Cubic MgCo6GaC2 from first principles

The starting structure is a calculated one, made by putting other elements into a structure from the Materials Project or the Crystallography Open Database and relaxing it with the learned potential PET-OMat.

How was it computed?
The geometry is from PBEsol (VASP, 520 eV cutoff) under symmetry constraints. Single-point runs followed with r2SCAN (GPAW) and BEEF-vdW (VASP). Values from the machine-learned potential PET-OMat-S follow a separate relaxation.

Computing times, on virtual CPUs of a shared Intel Xeon server
Method | k-points | One run
PBEsol (VASP) | 7×7×7 | not given
BEEF-vdW (VASP) | 7×7×7 | not given
r2SCAN (GPAW) | 7×7×7 | 3.8 min on 4 CPUs
PET-OMat-S | n/a | under 1 s on 1 CPU
One run is the wall time to compute the 10-atom cell from scratch, at fixed geometry with those k-points, plus any analysis of its bands, orbitals and charges, which differs between methods.

The formation energy's elemental references include diamond-cubic C. BEEF-vdW is a GGA with nonlocal correlation for dispersion forces, fitted with surface chemistry in mind. The density of states is a broadened average over interpolated bands, and can be 20% or more from the value at the Fermi level itself. The spins were started parallel, and another order may lie lower. The k-mesh alone can make changes of about 3% in the density of states, so its trend here is hardly resolved.

Where are the atoms?
The crystal is cubic, Fm-3m (No. 225), with a = 7.410 Å. Its sites are C 8c (1/4, 1/4, 1/4); Mg 4a (0, 0, 0); Co 24d (0, 1/4, 1/4); Ga 4b (0, 0, 1/2).

What is known of its stability?
At 0 K, PET-OMat-S finds no imaginary vibration in a supercell of 80 atoms.

What does the calculation predict?
Property | Method and value
Formation energy (eV/atom) | PBEsol gives −0.156, PET-OMat-S gives −0.116
Spin moment per atom (μB) | PBEsol gives 0.09, r2SCAN gives 0.52, BEEF-vdW gives 0.11
Volume per atom (Å³) | PBEsol gives 10.17, PET-OMat-S gives 10.52
Bulk modulus (GPa) | PBEsol gives 237, PET-OMat-S gives 206
Density of states at E_F (states/eV per atom) | PBEsol gives 0.72, r2SCAN gives 0.47, BEEF-vdW gives 0.64
Shear modulus (GPa) | PBEsol gives 123, PET-OMat-S gives 106

It has no band gap in PBEsol, and the states at the Fermi level are mainly Co d.